Magnetic moments of Cs6MnO4 (P63mc)

The starting structure is that of K6CdO4 (P63mc), with Cd replaced by Mn, and K replaced by Cs.

VASP relaxed the atoms and the lattice in PBE+U, with PBE PAW potentials (O, Mn_pv, Cs_sv), a 520 eV cutoff, Gaussian smearing of 0.05 eV, U = 3.9 eV on Mn d and 3×3×3 k-points along the computed cell's own vectors. r2SCAN was run once at that geometry, with no U, from the same starting spins. The spins are collinear and spin–orbit coupling is left out, so no moment has an orbital part. An atom's moment is the part within a sphere round it, so the atoms' moments needn't add up to the cell's. In a test, such moments on V to Ni lay typically 0.2 to 0.4 μB from measured ordered moments. In a test, a search of spin orders like the one below ended with antiparallel spins for three in four known antiferromagnets, and with parallel ones for seven in eight ferromagnets.

Computing times, on virtual CPUs of a shared server
Method | k-points | Work | Runs | Total CPU time
PBE+U (VASP) | 3×3×3 | 1 cell of 22 atoms, relaxed | 6 | 2.2 h
r2SCAN (VASP) | 3×3×3 | 1 cell of 22 atoms, fixed geometry | 1 | 42 min
A total includes any relaxation, mostly from another method's geometry, and further runs for band edges, spin states, other properties or references, whose cells and meshes can differ.

A machine-learned potential finds that the relaxed structure, once disturbed, distorts and gains about 30 meV per atom or more. The PBE+U formation energy is against the pure elements, each relaxed by the same method but with no U on Mn. It includes the fitted corrections of Wang et al. (2021) that the Materials Project uses: −0.687 eV for each O and −1.668 eV for each Mn. In a test on known compounds, such values lay typically 0.05 eV per atom from measured enthalpies, and over 0.18 in one case of ten. It doesn't show whether the crystal is stable against other compounds.

The crystal is hexagonal (P63mc). Its 22-atom cell in extended XYZ format, in Å:
22
Lattice="10.2693 0 0 -5.1347 8.8935 0 0 0 7.0517" pbc="T T T"
O 5.135 4.986 5.935
O -1.751 6.94 2.409
O 1.751 6.94 2.409
O 3.384 1.954 5.935
O 6.885 1.954 5.935
O 0 3.907 2.409
O 0 5.929 6.618
O 5.135 2.964 3.092
Mn 0 5.929 1.638
Mn 5.135 2.964 5.164
Cs -1.86 4.855 4.423
Cs 5.135 0.816 0.898
Cs 1.86 4.855 4.423
Cs 0 8.077 4.423
Cs 5.135 6.176 3.561
Cs -2.782 7.535 0.035
Cs 3.274 4.039 0.898
Cs 2.782 7.535 0.035
Cs 0 2.717 0.035
Cs 7.916 1.359 3.561
Cs 2.353 1.359 3.561
Cs 6.995 4.039 0.898

Spin moments in μB, in the same order of atoms:
PBE+U: −0.01 0.01 0.01 −0.01 −0.01 0.01 0.02 −0.02 4.49 −4.49 0.00 0.00 0.00 0.00 0.00 0.00 0.00 0.00 0.00 0.00 0.00 0.00
r2SCAN: −0.03 0.03 0.03 −0.03 −0.03 0.03 0.05 −0.05 4.34 −4.34 0.00 0.00 0.00 0.00 0.00 0.00 0.00 0.00 0.00 0.00 0.00 0.00

Property | Method and value
Net spin moment of the 22-atom cell | PBE+U gives 0.00 μB, r2SCAN gives 0.00 μB
Formation energy | PBE+U gives −1.320 eV/atom
Volume | PBE+U gives 29.27 Å³ per atom

In PBE+U the state given has antiparallel spins that cancel, and a gap at the computed k-points. Its spins started with sizes of 5 μB on Mn. The crystal was first relaxed from a start with parallel spins, and one other pattern of signs was then tried at that geometry. That lay 1 meV per atom of Mn below the first state, so it was relaxed in its turn and is the one given. The first had parallel spins, with a net moment of 10.00 μB for this cell. So small a difference leaves the true order open. The relaxation kept the symmetry of the atoms and their starting spins. Any distortions of under 0.02 Å were then averaged out.